Relaxed structures: AgRu2Al3In

Biaxial strain was applied to AgRu2Al3In in the (001) plane. Positive strain is tensile. Indices refer to the conventional cell of the ordered crystal (Amm2). On the tetragonal axes of the simpler crystal in which Al and In aren't told apart, (001) is of the type {001}. The atoms and the rest of the lattice relaxed, so that the only stress is the imposed one.

AgRu2Al3In (Amm2), +1.2% biaxial strain in the (001) plane, relaxed in r2SCAN:
{"group": "Amm2", "cell": {"a": 4.692, "b": 4.685, "c": 19.892}, "sites": [["Ag", "2a", 0, 0, 0.8599], ["Ag", "2b", 0.5, 0, 0.359], ["Al", "2a", 0, 0, 0.01], ["Al", "2a", 0, 0, 0.1415], ["Al", "2a", 0, 0, 0.4272], ["Al", "2b", 0.5, 0, 0.2201], ["Al", "2b", 0.5, 0, 0.5099], ["Al", "2b", 0.5, 0, 0.6414], ["In", "2a", 0, 0, 0.7136], ["In", "2b", 0.5, 0, 0.9284], ["Ru", "2a", 0, 0, 0.2741], ["Ru", "2a", 0, 0, 0.5683], ["Ru", "2b", 0.5, 0, 0.0739], ["Ru", "2b", 0.5, 0, 0.7726]]}

AgRu2Al3In (Amm2), +1.2% biaxial strain in the (001) plane, relaxed in PBEsol:
{"group": "Amm2", "cell": {"a": 4.689, "b": 4.682, "c": 19.712}, "sites": [["Ag", "2a", 0, 0, 0.86], ["Ag", "2b", 0.5, 0, 0.3592], ["Al", "2a", 0, 0, 0.0093], ["Al", "2a", 0, 0, 0.1414], ["Al", "2a", 0, 0, 0.426], ["Al", "2b", 0.5, 0, 0.2205], ["Al", "2b", 0.5, 0, 0.5093], ["Al", "2b", 0.5, 0, 0.6415], ["In", "2a", 0, 0, 0.7139], ["In", "2b", 0.5, 0, 0.9281], ["Ru", "2a", 0, 0, 0.2752], ["Ru", "2a", 0, 0, 0.568], ["Ru", "2b", 0.5, 0, 0.0738], ["Ru", "2b", 0.5, 0, 0.7737]]}

AgRu2Al3In (Amm2), +2.4% biaxial strain in the (001) plane, relaxed in r2SCAN:
{"group": "Amm2", "cell": {"a": 4.747, "b": 4.741, "c": 19.662}, "sites": [["Ag", "2a", 0, 0, 0.1394], ["Ag", "2b", 0.5, 0, 0.6407], ["Al", "2a", 0, 0, 0.5734], ["Al", "2a", 0, 0, 0.858], ["Al", "2a", 0, 0, 0.9906], ["Al", "2b", 0.5, 0, 0.3581], ["Al", "2b", 0.5, 0, 0.4908], ["Al", "2b", 0.5, 0, 0.78], ["In", "2a", 0, 0, 0.2858], ["In", "2b", 0.5, 0, 0.0722], ["Ru", "2a", 0, 0, 0.4323], ["Ru", "2a", 0, 0, 0.7253], ["Ru", "2b", 0.5, 0, 0.2271], ["Ru", "2b", 0.5, 0, 0.9262]]}

AgRu2Al3In (Amm2), +2.4% biaxial strain in the (001) plane, relaxed in PBEsol:
{"group": "Amm2", "cell": {"a": 4.744, "b": 4.737, "c": 19.489}, "sites": [["Ag", "2a", 0, 0, 0.8606], ["Ag", "2b", 0.5, 0, 0.3594], ["Al", "2a", 0, 0, 0.0087], ["Al", "2a", 0, 0, 0.1419], ["Al", "2a", 0, 0, 0.4254], ["Al", "2b", 0.5, 0, 0.2204], ["Al", "2b", 0.5, 0, 0.5086], ["Al", "2b", 0.5, 0, 0.6419], ["In", "2a", 0, 0, 0.7145], ["In", "2b", 0.5, 0, 0.9275], ["Ru", "2a", 0, 0, 0.2758], ["Ru", "2a", 0, 0, 0.5674], ["Ru", "2b", 0.5, 0, 0.0738], ["Ru", "2b", 0.5, 0, 0.7741]]}

AgRu2Al3In (Amm2), +3.6% biaxial strain in the (001) plane, relaxed in r2SCAN:
{"group": "Amm2", "cell": {"a": 4.803, "b": 4.796, "c": 19.46}, "sites": [["Ag", "2a", 0, 0, 0.8612], ["Ag", "2b", 0.5, 0, 0.3596], ["Al", "2a", 0, 0, 0.0088], ["Al", "2a", 0, 0, 0.1425], ["Al", "2a", 0, 0, 0.426], ["Al", "2b", 0.5, 0, 0.2198], ["Al", "2b", 0.5, 0, 0.5085], ["Al", "2b", 0.5, 0, 0.6423], ["In", "2a", 0, 0, 0.7148], ["In", "2b", 0.5, 0, 0.9272], ["Ru", "2a", 0, 0, 0.2752], ["Ru", "2a", 0, 0, 0.5671], ["Ru", "2b", 0.5, 0, 0.0738], ["Ru", "2b", 0.5, 0, 0.7733]]}

AgRu2Al3In (Amm2), +3.6% biaxial strain in the (001) plane, relaxed in PBEsol:
{"group": "Amm2", "cell": {"a": 4.8, "b": 4.793, "c": 19.292}, "sites": [["Ag", "2a", 0, 0, 0.8612], ["Ag", "2b", 0.5, 0, 0.3596], ["Al", "2a", 0, 0, 0.0082], ["Al", "2a", 0, 0, 0.1424], ["Al", "2a", 0, 0, 0.4249], ["Al", "2b", 0.5, 0, 0.2202], ["Al", "2b", 0.5, 0, 0.508], ["Al", "2b", 0.5, 0, 0.6422], ["In", "2a", 0, 0, 0.715], ["In", "2b", 0.5, 0, 0.9269], ["Ru", "2a", 0, 0, 0.2763], ["Ru", "2a", 0, 0, 0.5669], ["Ru", "2b", 0.5, 0, 0.0738], ["Ru", "2b", 0.5, 0, 0.7744]]}

AgRu2Al3In (Amm2), +3.6% biaxial strain in the (001) plane, other dimensions held, relaxed in r2SCAN:
{"group": "Amm2", "cell": {"a": 4.803, "b": 4.796, "c": 20.175}, "sites": [["Ag", "2a", 0, 0, 0.8595], ["Ag", "2b", 0.5, 0, 0.3583], ["Al", "2a", 0, 0, 0.0112], ["Al", "2a", 0, 0, 0.1421], ["Al", "2a", 0, 0, 0.4277], ["Al", "2b", 0.5, 0, 0.2204], ["Al", "2b", 0.5, 0, 0.511], ["Al", "2b", 0.5, 0, 0.642], ["In", "2a", 0, 0, 0.7143], ["In", "2b", 0.5, 0, 0.928], ["Ru", "2a", 0, 0, 0.2725], ["Ru", "2a", 0, 0, 0.5682], ["Ru", "2b", 0.5, 0, 0.0738], ["Ru", "2b", 0.5, 0, 0.771]]}

AgRu2Al3In (Amm2), +3.6% biaxial strain in the (001) plane, other dimensions held, relaxed in PBEsol:
{"group": "Amm2", "cell": {"a": 4.8, "b": 4.793, "c": 19.988}, "sites": [["Ag", "2a", 0, 0, 0.8596], ["Ag", "2b", 0.5, 0, 0.3585], ["Al", "2a", 0, 0, 0.0104], ["Al", "2a", 0, 0, 0.1421], ["Al", "2a", 0, 0, 0.4259], ["Al", "2b", 0.5, 0, 0.221], ["Al", "2b", 0.5, 0, 0.5103], ["Al", "2b", 0.5, 0, 0.642], ["In", "2a", 0, 0, 0.7148], ["In", "2b", 0.5, 0, 0.9274], ["Ru", "2a", 0, 0, 0.274], ["Ru", "2a", 0, 0, 0.5679], ["Ru", "2b", 0.5, 0, 0.0737], ["Ru", "2b", 0.5, 0, 0.7725]]}
